Crystal record: Gd2SeP (R-3m)

This crystal was built from Gd2SeS (R-3m; itself made from GdS by substitution) by replacing S by P.

We optimised the atoms and lattice with plane-wave PBEsol in VASP, keeping the symmetry. We then ran r2SCAN (VASP) on the result. For comparison we relaxed it with the machine-learned potential SevenNet-l3i5.

Computing times, on virtual CPUs of a shared server
Method | k-points | One run
PBEsol (VASP) | 10×10×10 | 2 min on 16 CPUs
r2SCAN (VASP) | 10×10×10 | 11 min on 4 CPUs
SevenNet-l3i5 | n/a | under 1 s on 1 CPU
One run is the wall time to compute the 4-atom cell from scratch, at fixed geometry with those k-points, plus any analysis of its bands, orbitals and charges, which differs between methods.

The density of states is a broadened average over interpolated bands, and can be 20% or more from the value at the Fermi level itself. The orbitals' densities at the program's own Fermi level add up to more than the PBEsol density of states. Two such values in three are over 10% too low, and some by half. The formation energy's elemental references include orthorhombic P. PBEsol: Without U the 4f levels lie too near the Fermi level. r2SCAN: Without U the 4f levels lie too near the Fermi level. The Fermi velocity is from interpolated bands, which at times puts it 10 to 20% too low. Bulk Gd2SeP was computed with one antiparallel order, which can lower its symmetry. At its relaxed geometry under PBEsol, the parallel order ends about 20 meV per magnetic atom higher, and no other order was tried.

{"space_group": "R-3m (No. 166, hexagonal axes)", "abc_angstrom": [4.019, 4.019, 19.958], "angles": [90, 90, 120], "sites": [["P", "3a", 0, 0, 0], ["Se", "3b", 0, 0, 0.5], ["Gd", "6c", 0, 0, 0.2555]]}

At 0 K, SevenNet-l3i5 finds no imaginary vibration in a supercell of 16 atoms.

Formation energy (eV/atom): PBEsol gives −1.868, SevenNet-l3i5 gives −1.843
Volume per atom (Å³): PBEsol gives 23.27, SevenNet-l3i5 gives 24.45
Bulk modulus (GPa): SevenNet-l3i5 gives 69
Density of states at E_F (states/eV per atom): PBEsol gives 0.52, r2SCAN gives 0.36
Mean Fermi velocity (10⁵ m/s): PBEsol gives 4.2, r2SCAN gives 6.3

It has no band gap in PBEsol, and the states at the Fermi level are mainly Gd f and Gd d.